Crystal record: TlLiIrCl6 (P312)

TlLiIrCl6 was derived from CsLiIrCl6 (P312) by replacing Cs by Tl.

The geometry is from PBEsol (GPAW, 550 eV cutoff) under symmetry constraints. Single-point runs followed with the hybrid HSE06 (VASP) and MVS (VASP). Values from the machine-learned potential MACE-MPA-0 follow a separate relaxation.

Computing times, on virtual CPUs of a shared AMD EPYC server
Method | k-points | One run
PBEsol (GPAW) | 6×6×5 | 2.8 min on 2 CPUs
MVS (VASP) | 6×6×5 | not given
r2SCAN (GPAW) | 6×6×5 | 7.8 min on 8 CPUs
HSE06 (VASP) | 6×6×6 | not given
MACE-MPA-0 | n/a | under 1 s on 1 CPU
One run is the wall time to compute the 9-atom cell from scratch, at fixed geometry with those k-points, plus any analysis of its bands, orbitals and charges, which differs between methods. HSE06 (VASP) takes its exact exchange from every second k-point along each axis.

The cell's proportions changed by 24% as it relaxed. HSE06 tends to make a metal's bands too wide and its moments too large, so a GGA is often nearer to measurement. MVS is the meta-GGA “made very simple”, a forerunner of SCAN. The density of states is a broadened average over interpolated bands, and can be 20% or more from the value at the Fermi level itself.

The crystal is trigonal, P312 (No. 149), with a = 6.328 Å, c = 6.280 Å. Its sites are Li 1d (1/3, 2/3, 1/2); Cl 6l (0.6407, 0.0234, 0.285); Tl 1a (0, 0, 0); Ir 1f (2/3, 1/3, 1/2).

Property | Method and value
Formation energy (eV/atom) | PBEsol gives −0.933, MACE-MPA-0 gives −1.020
Volume per atom (Å³) | PBEsol gives 24.19, MACE-MPA-0 gives 29.22
Bulk modulus (GPa) | MACE-MPA-0 gives 12
Density of states at E_F (states/eV per atom) | PBEsol gives 0.62, HSE06 gives 0.31, MVS gives 0.39

It has no band gap in PBEsol, and the states at the Fermi level are mainly Ir d and Cl p. It has none in HSE06 either. In VASP, PBEsol gives a density of states at E_F of 0.69 states/eV per atom.

At 0 K, MACE-MPA-0 finds no imaginary vibration in a supercell of 72 atoms.